Tetragonal NbRh2Al from first principles

This crystal was built from NbRu2Al (P4/mmm; itself made from RuAl by substitution) by replacing Ru by Rh.

We optimised the atoms and lattice with plane-wave PBEsol in VASP, keeping the symmetry.

Computing times, on virtual CPUs of a shared Intel Xeon server
Method | k-points | One run
PBEsol (VASP) | 11×11×6 | 50 s on 1 CPU
SCAN (VASP) | 11×11×6 | 2.9 min on 1 CPU
One run is the wall time to compute the 4-atom cell from scratch, at fixed geometry with those k-points, plus any analysis of its bands, orbitals and charges, which differs between methods.

The cell's proportions changed by 23% as it relaxed. The thermal expansion is from quasi-harmonic theory to first order, for the perfect crystal. Against 85 measured crystals, PBEsol's mean coefficient was typically 8% off in insulators and 12% in metals, mostly too low, and one time in ten a quarter off or more. The phonons were computed in supercells, with k-meshes of their own and a smearing of 0.3 eV. The heat capacity is that of harmonic phonons and any free electrons at the static lattice, with the work of expansion. Against 97 measured crystals, PBEsol's heat capacity was typically 1.5% off, and one time in ten 5% or more.

data_NbRh2Al
_symmetry_space_group_name_H-M 'P4/mmm'
_symmetry_Int_Tables_number 123
_cell_length_a 2.868
_cell_length_b 2.868
_cell_length_c 6.914
_cell_angle_alpha 90
_cell_angle_beta 90
_cell_angle_gamma 90
loop_
_atom_site_label
_atom_site_fract_x
_atom_site_fract_y
_atom_site_fract_z
Al1 0 0 0.5
Nb1 0 0 0
Rh1 0.5 0.5 0.2737

Property | PBEsol
Formation energy (eV/atom) | −0.790
Volume per atom (Å³) | 14.22
Mean linear thermal expansion coefficient at 300 K (10⁻⁶/K) | 8.04
Heat capacity at constant pressure at 300 K (J/(K·mol of atoms)) | 23.6

It has no band gap in PBEsol, and the states at the Fermi level are mainly Rh d and Nb d.

At 0 K, PBEsol finds no imaginary vibration at the zone centre.